Orthorhombic Al3GaN2AsSb from first principles

Al3GaN2AsSb was modelled from In4N2AsSb (Pmm2; itself made from In2PAs by substitution) by replacing In by Al, then replacing 25% of the Al by Ga in an ordered pattern.

How was it computed?
We optimised the atoms and lattice with plane-wave r2SCAN in our DFT code, keeping the symmetry. For comparison we relaxed it with the hybrid HSE06 (our DFT code), PBEsol (our DFT code) and the machine-learned potential PET-MAD-S 1.6.

Computing times, on virtual CPUs of a shared AMD EPYC server
Method | k-points | One run
r2SCAN (our DFT code) | 12×5×7 | 89 s on 1 CPU
PBEsol (our DFT code) | 12×5×7 | 53 s on 1 CPU
SCAN (VASP) | 12×5×7 | not given
HSE06 (our DFT code) | 10×4×6 | 73 s on 4 CPUs
PET-MAD-S 1.6 | n/a | under 1 s on 1 CPU
One run is the wall time to compute the 8-atom cell from scratch, at fixed geometry with those k-points, plus any analysis of its bands, orbitals and charges, which differs between methods.

A machine-learned potential finds that this structure, once disturbed, distorts and gains at least 11 meV per atom. HSE06 tends to make a metal's bands too wide and its moments too large, so a GGA is often nearer to measurement. The density of states is a broadened average over interpolated bands, and can be 20% or more from the value at the Fermi level itself.

Where are the atoms?
The crystal is orthorhombic (Pmm2). Its primitive cell in POSCAR format:
Al3GaN2AsSb
1.0
3.163 0 0
0 8.2905 0
0 0 5.4879
N As Ga Al Sb
2 1 1 3 1
Direct
0 0.69 0.5087
0 0.31 0.5087
0.5 0.5 0.99
0 0 0.391
0.5 0.7147 0.6763
0 0.5 0.3325
0.5 0.2853 0.6763
0.5 0 0.9165

What is known of its stability?
At 0 K, r2SCAN finds it unstable, with imaginary vibration at the zone centre (down to 103i cm⁻¹).

What does the calculation predict?
Property | r2SCAN | HSE06 | PBEsol | PET-MAD-S 1.6
Formation energy (eV/atom) | −0.510 | −0.457 | −0.431 | −0.508
Volume per atom (Å³) | 17.99 | 18.15 | 17.73 | 17.74
Density of states within 0.4 eV of E_F (states/eV per atom) | 0.15 | 0.11 | 0.18 | n/a

It has no band gap in r2SCAN. It has none in HSE06 either.